Relaxed structures: InAl7N8

One point defect at a time was put into InAl7N8: Al vacancy (site 4 of 5); N interstitial; In interstitial. The perfect cell has 32 atoms. Its lattice was held, and the atoms relaxed.

InAl7N8 (Cm), relaxed in r2SCAN:
{"group": "Cm", "cell": {"a": 10.17, "b": 6.314, "c": 7.463, "beta": 132.77}, "sites": [["Al", "2a", 0.3333, 0.5, 0.1698], ["Al", "2a", 0.4093, 0.5, 0.8298], ["Al", "2a", 0.4198, 0, 0.8299], ["Al", "4b", 0.0823, 0.2472, 0.666], ["Al", "4b", 0.1698, 0.2502, 0.3375], ["In", "2a", 0.3326, 0, 0.1622], ["N", "2a", 0.0244, 0, 0.1681], ["N", "2a", 0.0411, 0.5, 0.1643], ["N", "2a", 0.0831, 0, 0.8059], ["N", "2a", 0.1096, 0.5, 0.8317], ["N", "4b", 0.2715, 0.2472, 0.6677], ["N", "4b", 0.3598, 0.2674, 0.348]]}

InAl7N8 (Cm), relaxed in PBEsol:
{"group": "Cm", "cell": {"a": 10.179, "b": 6.322, "c": 7.471, "beta": 132.76}, "sites": [["Al", "2a", 0.0803, 0.5, 0.1703], ["Al", "2a", 0.0908, 0, 0.1699], ["Al", "2a", 0.167, 0, 0.8306], ["Al", "4b", 0.3305, 0.2502, 0.6626], ["Al", "4b", 0.4175, 0.2527, 0.3337], ["In", "2a", 0.1672, 0.5, 0.8379], ["N", "2a", 0.3903, 0, 0.1683], ["N", "2a", 0.4167, 0.5, 0.1937], ["N", "2a", 0.4588, 0, 0.8357], ["N", "2a", 0.4759, 0.5, 0.832], ["N", "4b", 0.1402, 0.233, 0.6523], ["N", "4b", 0.2283, 0.2529, 0.3323]]}

InAl7N8 (Cm), relaxed in r2SCAN+D3(BJ)-ATM:
{"group": "Cm", "cell": {"a": 10.145, "b": 6.3, "c": 7.446, "beta": 132.76}, "sites": [["Al", "2a", 0.0802, 0.5, 0.1701], ["Al", "2a", 0.0908, 0, 0.1702], ["Al", "2a", 0.1667, 0, 0.8302], ["Al", "4b", 0.3302, 0.2499, 0.6625], ["Al", "4b", 0.4177, 0.2528, 0.3339], ["In", "2a", 0.1674, 0.5, 0.838], ["N", "2a", 0.3903, 0, 0.1682], ["N", "2a", 0.417, 0.5, 0.1942], ["N", "2a", 0.4587, 0, 0.8357], ["N", "2a", 0.4756, 0.5, 0.8319], ["N", "4b", 0.1401, 0.2326, 0.652], ["N", "4b", 0.2285, 0.2529, 0.3323]]}

A neutral Al vacancy (site 4 of 5) in InAl7N8 (Cm), 32-atom cell, spin-polarized, relaxed in r2SCAN:
31
Lattice="0 -6.3142 0 -0.0084 3.1571 5.4786 -10.1702 0 0.0155" pbc="T T T"
N -8.245 -3.371 0.811
Al -10.113 -3.165 0.932
Al -5.16 -3.187 0.926
Al -5.007 0.038 0.929
N -3.099 0.017 0.923
Al -0.119 0.015 0.924
N -8.433 0.152 1.013
N -3.269 -3.15 1.069
N -5.709 -4.759 1.844
Al -2.558 -4.702 1.844
N -0.674 -4.703 1.828
N -5.455 -1.562 1.837
Al -2.559 -1.59 1.834
N -0.637 -1.598 1.81
Al -7.612 -4.757 1.873
N -3.196 -1.679 3.585
Al -0.024 -1.578 3.622
N -8.29 1.455 3.588
Al -5.068 1.588 3.646
Al -0.007 1.578 3.621
N -3.212 1.7 3.579
Al -5.072 -1.576 3.684
N -8.336 -1.485 3.733
Al -2.563 -3.154 4.546
N -0.642 -3.161 4.545
Al -7.62 0.008 4.545
In -7.606 -3.205 4.62
N -5.503 -3.155 4.6
N -5.686 0.008 4.564
In -2.542 0.017 4.597
N -0.458 0.01 4.564

A neutral Al vacancy (site 4 of 5) in InAl7N8 (Cm), 32-atom cell, spin-polarized, relaxed in PBEsol (doubtful):
31
Lattice="0 -6.3218 0 -0.0084 3.1609 5.4851 -10.1786 0 0.0155" pbc="T T T"
N -8.267 -3.444 0.787
Al -10.14 -3.186 0.927
Al -5.164 -3.171 0.94
Al -5.021 0.025 0.944
N -3.098 0.015 0.924
Al -0.121 0.008 0.925
N -8.436 0.161 1.032
N -3.264 -3.161 1.064
Al -2.566 -4.714 1.847
N -0.675 -4.717 1.834
N -5.484 -1.559 1.843
Al -2.575 -1.595 1.832
N -0.644 -1.613 1.798
Al -7.592 -4.775 1.904
N -5.702 -4.758 1.856
N -3.195 -1.681 3.591
Al -0.018 -1.583 3.606
N -8.293 1.483 3.618
Al -0.008 1.584 3.628
N -3.209 1.702 3.591
Al -5.086 -1.572 3.672
N -8.331 -1.466 3.687
Al -5.073 1.597 3.663
N -0.634 -3.16 4.549
Al -7.609 0.01 4.535
In -7.616 -3.166 4.633
Al -2.564 -3.155 4.558
N -5.513 -3.149 4.611
N -5.688 0.015 4.577
In -2.545 0.014 4.6
N -0.455 0.003 4.56

A neutral Al vacancy (site 4 of 5) in InAl7N8 (Cm), 32-atom cell, spin-polarized, relaxed in r2SCAN+D3(BJ)-ATM:
31
Lattice="0 -6.3 0 -0.0087 3.15 5.4667 -10.1451 0 0.016" pbc="T T T"
N -8.221 -3.361 0.811
Al -10.086 -3.157 0.931
Al -5.151 -3.179 0.924
Al -4.995 0.038 0.928
N -3.091 0.017 0.922
Al -0.119 0.014 0.922
N -8.411 0.147 1.015
N -3.264 -3.142 1.067
N -5.695 -4.749 1.841
Al -2.552 -4.691 1.84
N -0.671 -4.691 1.823
N -5.45 -1.558 1.833
Al -2.553 -1.587 1.83
N -0.636 -1.595 1.805
Al -7.592 -4.747 1.871
N -3.19 -1.675 3.577
Al -0.022 -1.574 3.612
N -8.27 1.452 3.581
Al -5.056 1.584 3.638
Al -0.008 1.575 3.613
N -3.202 1.695 3.572
Al -5.062 -1.572 3.676
N -8.311 -1.482 3.716
N -0.639 -3.153 4.535
Al -2.557 -3.147 4.537
Al -7.601 0.008 4.534
In -7.587 -3.198 4.612
N -5.489 -3.148 4.59
N -5.672 0.009 4.554
In -2.536 0.017 4.589
N -0.454 0.009 4.554

A neutral N interstitial in InAl7N8 (Cm), 32-atom cell, spin-polarized, relaxed in r2SCAN:
33
Lattice="0 -6.3142 0 -0.0084 3.1571 5.4786 -10.1702 0 0.0155" pbc="T T T"
Al -10.115 -3.203 1.006
N -8.222 -3.196 0.98
Al -10.14 -0.042 0.965
Al -4.98 -0.047 0.973
N -3.07 -0.05 0.962
Al -4.976 -3.237 1.063
N -3.114 -3.197 1.123
N -8.247 -0.047 1.075
N -0.612 -4.779 1.811
N -0.576 -1.623 1.834
Al -7.603 -4.783 1.86
N -5.653 -4.795 1.854
Al -2.483 -4.778 1.85
Al -7.59 -1.617 1.865
N -5.642 -1.634 1.874
Al -2.456 -1.625 1.854
N -8.416 1.536 3.524
Al -4.896 -1.725 3.637
N -3.044 -1.745 3.596
N -8.292 -1.548 3.587
Al -0.053 1.589 3.619
N -3.087 1.676 3.59
Al -10.154 -1.654 3.655
Al -4.983 1.564 3.657
N -6.325 0.477 4.375
In -7.532 -3.225 4.586
N -5.411 -3.193 4.622
Al -2.49 -3.198 4.601
N -0.585 -3.188 4.606
Al -8.092 0.012 4.559
In -2.491 -0.027 4.619
N -0.324 -0.036 4.599
N -5.122 -0.169 4.658

A neutral N interstitial in InAl7N8 (Cm), 32-atom cell, spin-polarized, relaxed in r2SCAN+D3(BJ)-ATM:
33
Lattice="0 -6.3 0 -0.0087 3.15 5.4667 -10.1451 0 0.016" pbc="T T T"
Al -10.089 -3.197 1.006
N -8.199 -3.19 0.979
Al -10.113 -0.042 0.963
Al -4.968 -0.046 0.971
N -3.063 -0.05 0.96
Al -4.966 -3.229 1.06
N -3.107 -3.189 1.123
N -8.225 -0.048 1.074
N -5.639 -4.785 1.85
Al -2.477 -4.768 1.845
N -0.611 -4.77 1.806
Al -2.45 -1.62 1.849
N -0.573 -1.619 1.829
Al -7.583 -4.772 1.857
Al -7.571 -1.614 1.862
N -5.629 -1.63 1.87
N -8.397 1.533 3.515
Al -10.13 -1.652 3.648
Al -4.885 -1.719 3.628
N -3.035 -1.741 3.588
N -8.271 -1.546 3.58
Al -4.97 1.56 3.648
Al -0.057 1.586 3.611
N -3.078 1.673 3.582
N -6.314 0.478 4.366
In -7.512 -3.219 4.577
N -5.395 -3.185 4.612
Al -2.485 -3.191 4.593
N -0.585 -3.181 4.598
N -5.111 -0.167 4.646
Al -8.077 0.012 4.55
In -2.483 -0.027 4.611
N -0.321 -0.037 4.59

A neutral In interstitial in InAl7N8 (Cm), 32-atom cell, relaxed in r2SCAN:
33
Lattice="0 -6.3142 0 -0.0084 3.1571 5.4786 -10.1702 0 0.0155" pbc="T T T"
Al -6.165 -3.205 0.74
N -3.092 -0.047 0.846
N -8.079 -3.204 0.923
Al -10.131 -0.047 0.874
Al -5.082 -0.047 0.921
N -2.063 -3.204 0.969
Al -0.147 -3.204 0.968
N -8.335 -0.047 0.976
In -4.038 -3.204 1.578
Al -2.214 -4.958 1.82
N -5.925 -4.889 1.803
N -5.925 -1.52 1.803
Al -2.214 -1.451 1.82
Al -7.793 -4.864 1.857
N -0.374 -4.876 1.868
Al -7.793 -1.545 1.857
N -0.374 -1.533 1.868
N -3.306 -1.793 3.37
N -3.306 1.699 3.37
N -8.311 -1.618 3.579
Al -5.225 -1.567 3.597
N -8.311 1.523 3.579
Al -5.225 1.472 3.597
Al -10.131 -1.642 3.68
Al -10.131 1.548 3.68
N -6.002 -0.047 4.387
In -2.41 -0.047 4.367
N -5.46 -3.204 4.55
Al -2.649 -3.205 4.465
N -0.691 -3.204 4.533
Al -8.042 -0.047 4.463
In -7.529 -3.205 4.586
N -0.076 -0.047 4.601

A neutral In interstitial in InAl7N8 (Cm), 32-atom cell, relaxed in PBEsol:
33
Lattice="0 -6.3218 0 -0.0084 3.1609 5.4851 -10.1786 0 0.0155" pbc="T T T"
Al -6.187 -3.208 0.744
N -8.105 -3.208 0.928
Al -10.146 -0.048 0.868
Al -5.081 -0.047 0.927
N -3.094 -0.047 0.851
N -2.051 -3.208 0.965
Al -0.122 -3.208 0.973
N -8.344 -0.047 0.968
In -4.045 -3.208 1.564
Al -2.214 -4.958 1.814
N -5.937 -4.892 1.799
N -5.937 -1.525 1.799
Al -2.215 -1.459 1.814
Al -7.813 -4.872 1.863
N -0.367 -4.883 1.874
Al -7.813 -1.545 1.864
N -0.367 -1.534 1.874
N -3.301 -1.785 3.371
N -3.301 1.69 3.371
N -8.318 -1.632 3.593
Al -5.223 -1.568 3.597
N -8.318 1.537 3.593
Al -5.223 1.474 3.597
Al -10.147 -1.652 3.693
Al -10.147 1.557 3.693
N -6.012 -0.047 4.392
In -2.408 -0.047 4.376
Al -2.66 -3.208 4.469
N -0.704 -3.208 4.542
Al -8.059 -0.047 4.466
In -7.512 -3.208 4.596
N -5.44 -3.208 4.555
N -0.069 -0.048 4.605

A neutral In interstitial in InAl7N8 (Cm), 32-atom cell, relaxed in r2SCAN+D3(BJ)-ATM:
33
Lattice="0 -6.3 0 -0.0087 3.15 5.4667 -10.1451 0 0.016" pbc="T T T"
Al -6.153 -3.197 0.738
N -3.084 -0.047 0.845
N -8.064 -3.197 0.923
Al -10.107 -0.047 0.87
Al -5.068 -0.047 0.921
N -2.053 -3.197 0.968
Al -0.139 -3.197 0.967
N -8.314 -0.047 0.973
In -4.029 -3.197 1.567
N -5.912 -4.877 1.798
Al -2.206 -4.947 1.816
N -5.912 -1.518 1.798
Al -2.206 -1.447 1.816
Al -7.777 -4.853 1.855
N -0.369 -4.866 1.864
Al -7.777 -1.541 1.855
N -0.369 -1.529 1.864
N -3.298 -1.789 3.362
N -3.298 1.694 3.362
N -8.291 -1.617 3.573
Al -5.212 -1.563 3.589
N -8.291 1.522 3.573
Al -5.212 1.468 3.589
Al -10.108 -1.64 3.674
Al -10.108 1.545 3.674
N -5.993 -0.047 4.376
In -2.406 -0.047 4.36
N -5.439 -3.197 4.541
Al -2.645 -3.197 4.456
N -0.692 -3.197 4.523
Al -8.027 -0.047 4.453
In -7.505 -3.197 4.578
N -0.076 -0.047 4.591
